Relaxed structures: BN

One point defect at a time was put into BN: N vacancy; B interstitial. The perfect cell has 48 atoms. Its lattice was held, and the atoms relaxed.

A neutral N vacancy in BN (P63mc), 48-atom cell, spin-polarized, relaxed in r2SCAN (VASP):
{"group": "R3", "cell": {"a": 8.821, "c": 12.635}, "sites": [["B", "3a", 0, 0, 0.3248], ["B", "3a", 0, 0, 0.6685], ["B", "3a", 0, 0, 0.9996], ["B", "9b", 0.0001, 0.4996, 0.3337], ["B", "9b", 0.0006, 0.8317, 0.1657], ["B", "9b", 0.0012, 0.3343, 0.1668], ["B", "9b", 0.0025, 0.5013, 0.0004], ["B", "9b", 0.164, 0.1638, 0.5042], ["B", "9b", 0.1655, 0.6669, 0.5007], ["B", "9b", 0.1676, 0.8317, 0.9996], ["N", "3a", 0, 0, 0.1236], ["N", "3a", 0, 0, 0.7925], ["N", "9b", 0.0001, 0.8328, 0.9583], ["N", "9b", 0.0002, 0.333, 0.2915], ["N", "9b", 0.0003, 0.4999, 0.4579], ["N", "9b", 0.0004, 0.8328, 0.2891], ["N", "9b", 0.0055, 0.5023, 0.1254], ["N", "9b", 0.1669, 0.6672, 0.2932], ["N", "9b", 0.1691, 0.3391, 0.1244]]}

A neutral B interstitial in BN (P63mc), 48-atom cell, spin-polarized, relaxed in r2SCAN (VASP):
49
Lattice="4.2118 2.5465 -4.4107 4.2118 2.5465 4.4107 4.2118 -5.093 0" pbc="T T T"
B 8.405 -1.31 -3.66
N 5.726 1.225 -3.704
N 7.881 -2.574 -2.944
N 7.876 -0.088 -2.937
B 6.291 -0.037 -2.945
B 6.213 2.438 -2.922
N 5.758 -2.551 -1.481
B 4.194 -0.06 -1.542
N 5.765 -0.014 -1.465
B 8.402 -0.026 -1.473
N 9.977 -0.008 -1.472
B 4.173 2.51 -1.453
N 5.733 2.517 -1.456
N 3.561 1.166 -0.894
B 6.245 -3.838 -0.79
N 3.651 -1.323 -0.764
N 7.886 1.25 -0.756
N 7.845 3.802 -0.761
B 6.29 -1.286 -0.73
N 7.867 -1.299 -0.722
B 10.501 -1.28 -0.746
B 6.316 1.274 -0.729
B 10.515 1.265 -0.733
B 3.69 0.766 0.491
N 5.81 -3.829 0.745
B 4.162 -1.407 0.718
N 5.746 -1.268 0.729
N 9.999 -1.255 0.731
B 8.413 -1.2 0.745
B 8.413 1.275 0.703
N 9.983 1.262 0.726
B 8.393 3.793 0.705
N 5.932 1.347 0.764
B 4.557 1.653 1.222
N 7.919 2.539 1.432
B 6.313 -2.508 1.487
N 3.502 -0.292 1.465
B 6.322 0.02 1.468
N 7.891 0.04 1.458
B 10.517 -0.001 1.458
B 6.386 2.583 1.472
N 7.868 -2.312 1.564
B 4.185 0 2.873
N 5.765 -0.016 2.916
B 8.399 -0.019 2.929
N 5.763 2.541 2.949
B 8.402 -2.538 2.961
N 7.88 -1.271 3.718
B 6.278 1.249 3.656
